Magnetic moments of Gd4Ni13B4 (Cmmm)

The starting structure is that of Y4Ni13C4 (Cmmm), with Y replaced by Gd, and C replaced by B.

Method
VASP relaxed the atoms and the lattice in PBE+U, with PBE PAW potentials (B, Ni_pv, Gd), a 520 eV cutoff, Gaussian smearing of 0.1 eV, U = 6 eV on Gd f and 3×3×7 k-points along the computed cell's own vectors. The spins are collinear and spin–orbit coupling is left out, so no moment has an orbital part. An atom's moment is the part within a sphere round it, so the atoms' moments needn't add up to the cell's. In a test, a search of spin orders like the one below ended with antiparallel spins for three in four known antiferromagnets, and with parallel ones for seven in eight ferromagnets.

Computing times, on virtual CPUs of a shared Intel Xeon server
Method | k-points | Work | Runs | Total CPU time
PBE+U (VASP) | 3×3×7 | 1 cell of 21 atoms, relaxed | 4 | 21 h
A total includes any relaxation, mostly from another method's geometry, and further runs for band edges, spin states, other properties or references, whose cells and meshes can differ.

The PBE+U formation energy is against the pure elements, each relaxed by the same method, and has no fitted corrections. In a test on known compounds, such values lay typically 0.05 eV per atom from measured enthalpies, and over 0.18 in one case of ten. It doesn't show whether the crystal is stable against other compounds.

Structure
The crystal is orthorhombic, Cmmm (No. 65), with a = 12.023 Å, b = 12.185 Å, c = 3.909 Å. These and the sites are of the conventional cell, and the computed one has 21 atoms.

Element | Site | Position | Spin moment in PBE+U (μB)
B | 4i | 0, 0.4352, 0 | −0.01
B | 4e | 1/4, 1/4, 0 | 0.00
Ni | 4f | 1/4, 1/4, 1/2 | 0.00
Ni | 2a | 0, 0, 0 | −0.11
Ni | 8p | 0.1062, 0.3158, 0 | −0.02
Ni | 8p | 0.1804, 0.1054, 0 | −0.07
Ni | 4h | 0.1216, 0, 1/2 | −0.11
Gd | 4j | 0, 0.1912, 1/2 | 6.91
Gd | 4h | 0.3477, 0, 1/2 | 6.90

Results
Property | Method and value
Net spin moment of the 21-atom cell | PBE+U gives 28.25 μB
Formation energy | PBE+U gives −0.349 eV/atom
Volume | PBE+U gives 13.64 Å³ per atom

In PBE+U the state given has parallel spins, and no gap or one of under 0.1 eV. Its spins started with sizes of 1.5 μB on Ni and 7 μB on Gd. The crystal was first relaxed from a start with the spin of Gd opposed to those of the 3d metals, and two other patterns of signs were then tried at that geometry. The first state is the one given. The nearest other had antiparallel spins that cancel, and lay 4 meV per atom of Gd above it. So small a difference leaves the true order open. The relaxation kept the symmetry of the atoms and their starting spins. Any distortions of under 0.02 Å were then averaged out.